Crystal record: Ti6IrGa2 (P-62m)

Ti6IrGa2 was built from Ti6CoGa2 (P-62m) by replacing Co by Ir.

Method
Our DFT code relaxed the cell in r2SCAN, with our DFT code's soft PAW datasets, plane waves to 500 eV, Gaussian smearing of 0.1 eV. A copy was also relaxed with the hybrid HSE06 (our DFT code), PBEsol (our DFT code) and the machine-learned potential MACE-MPA-0.

Computing times, on virtual CPUs of a shared Intel Xeon server
Method | k-points | One run
r2SCAN (our DFT code) | 5×5×10 | 85 s on 1 CPU
r2SCAN (GPAW) | 5×5×10 | not given
PBEsol (our DFT code) | 5×5×10 | 67 s on 1 CPU
r2SCAN+rVV10 (our DFT code) | 5×5×10 | 68 s on 1 CPU
TASK (VASP) | 5×5×10 | not given
HSE06 (our DFT code) | 5×5×10 | 2.1 min on 8 CPUs
MACE-MPA-0 | n/a | under 1 s on 1 CPU
One run is the wall time to compute the 9-atom cell from scratch, at fixed geometry with those k-points, plus any analysis of its bands, orbitals and charges, which differs between methods.

HSE06 tends to make a metal's bands too wide and its moments too large, so a GGA is often nearer to measurement. The density of states is a broadened average over interpolated bands, and can be 20% or more from the value at the Fermi level itself.

Structure
The crystal is hexagonal (P-62m). Its primitive cell in POSCAR format:
Ti6IrGa2
1.0
7.4302 0 0
-3.7151 6.4347 0
0 0 3.0866
Ti Ir Ga
6 1 2
Direct
0 0.6033 0
0.6033 0 0
0.3967 0.3967 0
0 0.2706 0.5
0.2706 0 0.5
0.7294 0.7294 0.5
0 0 0
0.6667 0.3333 0.5
0.3333 0.6667 0.5

Stability
At 0 K, MACE-MPA-0 finds no imaginary vibration in a supercell of 36 atoms.

Properties
Property | r2SCAN | HSE06 | PBEsol | MACE-MPA-0
Formation energy (eV/atom) | −0.516 | −0.512 | −0.478 | −0.462
Volume per atom (Å³) | 16.40 | 16.29 | 15.99 | 16.50
Bulk modulus (GPa) | n/a | n/a | n/a | 129
Density of states at E_F (states/eV per atom) | 1.05 | 0.76 | 1.13 | n/a

It has no band gap in r2SCAN, and the states at the Fermi level are mainly Ti d. It has none in HSE06 either.